Relaxed structures: ZrFe6Ge6

Films of ZrFe6Ge6 with (10-11) faces were cut to different thicknesses. Each has the bulk's composition, and bare surfaces. The in-plane lattice was held at the bulk's, and all atoms relaxed.

ZrFe6Ge6 (P6/mmm), spin-polarized, not the ground state, relaxed in PBEsol:
{"group": "P6/mmm", "cell": {"a": 4.96, "c": 7.935}, "sites": [["Fe", "6i", 0, 0.5, 0.2494], ["Ge", "2c", "1/3", "2/3", 0], ["Ge", "2d", "1/3", "2/3", 0.5], ["Ge", "2e", 0, 0, 0.3414], ["Zr", "1a", 0, 0, 0]]}

The (10-11) surface of ZrFe6Ge6 (P6/mmm), 3.8 Å film, spin-polarized, not the ground state, relaxed in PBEsol:
13
Lattice="9.3579 -0.0004 0 -1.3144 4.7828 0 0 0 15.5784" pbc="T T F"
Ge 5.173 1.421 5.553
Fe 5.006 3.948 6.094
Ge 7.161 4.54 6.846
Fe 3.926 2.348 7.361
Ge 1.65 3.025 7.415
Fe 3.26 4.77 7.361
Zr 6.729 1.849 7.789
Ge 2.452 0.674 8.164
Fe 0.175 1.351 8.217
Fe -0.474 3.711 8.217
Ge 4.983 3.942 8.733
Fe 7.139 4.534 9.484
Ge 8.286 2.277 10.026

The (10-11) surface of ZrFe6Ge6 (P6/mmm), 3.8 Å film, spin-polarized, not the ground state, relaxed in r2SCAN (doubtful):
13
Lattice="9.6142 0.0149 0 -1.3425 4.8853 0 0 0 15.5784" pbc="T T F"
Ge 5.423 1.49 5.479
Fe 5.199 4.056 5.916
Ge 7.305 4.635 6.948
Fe 4.007 2.439 7.25
Fe 3.348 4.837 7.25
Ge 1.67 3.086 7.508
Zr 6.917 1.901 7.789
Ge 2.549 0.701 8.07
Fe 0.212 1.348 8.329
Fe -0.471 3.835 8.329
Ge 5.187 4.052 8.63
Fe 7.292 4.631 9.662
Ge 8.41 2.311 10.1

The (10-11) surface of ZrFe6Ge6 (P6/mmm), 7.6 Å film, spin-polarized, not the ground state, relaxed in PBEsol:
26
Lattice="9.3579 -0.0004 0 -1.3144 4.7828 0 0 0 19.3557" pbc="T T F"
Ge 4.419 1.214 6.535
Ge 6.7 4.413 6.458
Fe 4.348 3.767 6.835
Ge 2.015 3.126 6.917
Fe 0.189 1.417 7.011
Fe -0.428 3.661 7.011
Zr 6.783 1.864 7.74
Ge 2.137 0.587 8.166
Fe 3.761 2.336 8.726
Fe 3.113 4.697 8.726
Fe 7.79 4.713 8.805
Ge 5.44 4.067 9.019
Ge -0.359 2.473 9.215
Ge 1.831 3.075 10.14
Ge 5.391 1.481 10.336
Fe 3.041 0.836 10.551
Fe 7.718 0.852 10.629
Fe 7.069 3.212 10.629
Ge 0.65 0.179 11.19
Zr 4.048 3.684 11.616
Fe 1.9 1.887 12.345
Fe 1.284 4.132 12.345
Ge -0.542 2.423 12.439
Fe 6.483 1.782 12.52
Ge 6.412 4.334 12.821
Ge 4.131 1.135 12.897

The (10-11) surface of ZrFe6Ge6 (P6/mmm), 7.6 Å film, spin-polarized, not the ground state, relaxed in r2SCAN (doubtful):
26
Lattice="9.6142 0.0149 0 -1.3425 4.8853 0 0 0 19.3557" pbc="T T F"
Ge 4.576 1.257 6.412
Ge 6.84 4.507 6.468
Fe 4.422 3.842 6.727
Fe 0.181 1.42 6.912
Ge 2.075 3.197 6.865
Fe -0.461 3.757 6.912
Zr 6.953 1.911 7.741
Ge 2.191 0.602 8.137
Fe 3.856 2.391 8.661
Fe 3.194 4.801 8.661
Fe 8.008 4.828 8.808
Ge 5.605 4.168 8.992
Ge -0.364 2.527 9.198
Ge 1.886 3.145 10.158
Ge 5.531 1.52 10.364
Fe 3.128 0.86 10.547
Fe 7.942 0.887 10.695
Fe 7.28 3.296 10.695
Ge 0.674 0.185 11.219
Zr 4.184 3.777 11.615
Fe 1.983 1.915 12.444
Fe 1.341 4.252 12.444
Ge -0.553 2.475 12.491
Fe 6.714 1.845 12.629
Ge 4.296 1.181 12.887
Ge 6.561 4.43 12.944

The (10-11) surface of ZrFe6Ge6 (P6/mmm), 11.3 Å film, spin-polarized, not the ground state, relaxed in PBEsol:
39
Lattice="9.3579 -0.0004 0 -1.3144 4.7828 0 0 0 23.133" pbc="T T F"
Ge 6.67 4.405 6.428
Ge 4.366 1.2 6.552
Ge 1.993 3.12 6.932
Fe 4.317 3.758 6.86
Fe 0.171 1.413 6.991
Fe -0.445 3.656 6.991
Zr 6.755 1.856 7.706
Ge 2.111 0.58 8.184
Fe 3.726 2.33 8.751
Fe 3.079 4.685 8.751
Fe 7.743 4.7 8.757
Ge 5.429 4.064 9.01
Ge -0.375 2.469 9.181
Ge 5.417 1.489 10.308
Ge 1.797 3.066 10.252
Fe 3.074 0.845 10.582
Fe 7.727 0.833 10.645
Fe 7.068 3.232 10.645
Ge 0.748 0.206 10.918
Zr 4.101 3.699 11.567
Ge -0.589 2.41 12.215
Fe 1.79 1.782 12.488
Fe 1.135 4.166 12.488
Fe 6.443 1.771 12.551
Ge 4.099 1.126 12.825
Ge 6.405 4.332 12.881
Ge 0.534 0.147 13.952
Ge 2.773 3.334 14.123
Fe 5.79 0.286 14.382
Fe 0.459 2.698 14.376
Fe 5.123 2.713 14.382
Ge 7.406 2.035 14.949
Zr 2.761 0.759 15.427
Fe -0.013 1.203 16.142
Fe -0.71 3.742 16.142
Ge 6.209 4.278 16.201
Fe 3.885 3.64 16.274
Ge 5.151 1.415 16.581
Ge 1.532 2.993 16.705

The (10-11) surface of ZrFe6Ge6 (P6/mmm), 11.3 Å film, spin-polarized, not the ground state, relaxed in r2SCAN (doubtful):
39
Lattice="9.6142 0.0149 0 -1.3425 4.8853 0 0 0 23.133" pbc="T T F"
Ge 4.518 1.242 6.415
Ge 6.815 4.5 6.406
Fe 4.4 3.836 6.721
Fe 0.167 1.413 6.846
Ge 2.059 3.193 6.818
Fe -0.477 3.756 6.846
Zr 6.945 1.909 7.653
Ge 2.184 0.6 8.064
Fe 3.822 2.381 8.668
Fe 3.16 4.792 8.668
Fe 7.961 4.815 8.719
Ge 5.575 4.159 8.963
Ge -0.364 2.527 9.11
Ge 1.851 3.136 10.194
Ge 5.545 1.524 10.293
Fe 3.143 0.864 10.564
Fe 7.937 0.866 10.636
Fe 7.265 3.312 10.636
Ge 0.763 0.21 10.911
Zr 4.22 3.787 11.567
Ge -0.595 2.464 12.222
Fe 1.844 1.822 12.497
Fe 1.174 4.261 12.497
Fe 6.639 1.824 12.569
Ge 4.237 1.164 12.84
Ge 6.588 4.438 12.939
Ge 0.531 0.146 14.023
Ge 2.864 3.414 14.17
Fe 0.478 2.759 14.414
Fe 5.959 0.307 14.465
Fe 5.279 2.782 14.465
Ge 7.598 2.088 15.069
Zr 2.836 0.779 15.48
Fe 0 1.26 16.287
Fe -0.698 3.802 16.287
Ge 6.38 4.38 16.315
Fe 4.039 3.737 16.412
Ge 5.264 1.447 16.718
Ge 1.624 3.073 16.727
